Relaxed structures: InCo

Films of InCo with (110) faces were cut to different thicknesses. Each has the bulk's composition, and bare surfaces. The in-plane lattice was held at the bulk's, and all atoms relaxed.

The (110) surface of InCo (Pm-3m), 4.3 Å film, spin-polarized, relaxed in PBEsol (VASP):
4
Lattice="3.0753 0 0 0 4.3491 0 0 0 15.1749" pbc="T T F"
In 0 2.175 6.177
Co 1.538 0 6.852
Co 1.538 2.175 8.323
In 0 0 8.998

The (110) surface of InCo (Pm-3m), 8.7 Å film, spin-polarized, relaxed in PBEsol (VASP):
8
Lattice="3.0753 0 0 0 4.3491 0 0 0 19.5247" pbc="T T F"
In 0 2.175 6.313
Co 1.538 0 6.644
In 0 0 8.699
Co 1.538 2.175 8.659
In 0 2.175 10.825
Co 1.538 0 10.866
Co 1.538 2.175 12.88
In 0 0 13.212

The (110) surface of InCo (Pm-3m), 13.0 Å film, spin-polarized, relaxed in PBEsol (VASP):
12
Lattice="3.0753 0 0 0 4.3491 0 0 0 23.8744" pbc="T T F"
In 0 2.175 6.302
Co 1.538 0 6.665
In 0 0 8.697
Co 1.538 2.175 8.672
In 0 2.175 10.835
Co 1.538 0 10.871
In 0 0 13.039
Co 1.538 2.175 13.004
Co 1.538 0 15.202
In 0 2.175 15.177
Co 1.538 2.175 17.21
In 0 0 17.573

The (110) surface of InCo (Pm-3m), 17.4 Å film, spin-polarized, relaxed in PBEsol (VASP):
16
Lattice="3.0753 0 0 0 4.3491 0 0 0 28.2242" pbc="T T F"
In 0 2.175 6.307
Co 1.538 0 6.667
In 0 0 8.7
Co 1.538 2.175 8.677
In 0 2.175 10.841
Co 1.538 0 10.874
In 0 0 13.03
Co 1.538 2.175 13.023
Co 1.538 0 15.201
In 0 2.175 15.194
Co 1.538 2.175 17.35
In 0 0 17.383
Co 1.538 0 19.547
In 0 2.175 19.524
Co 1.538 2.175 21.557
In 0 0 21.917
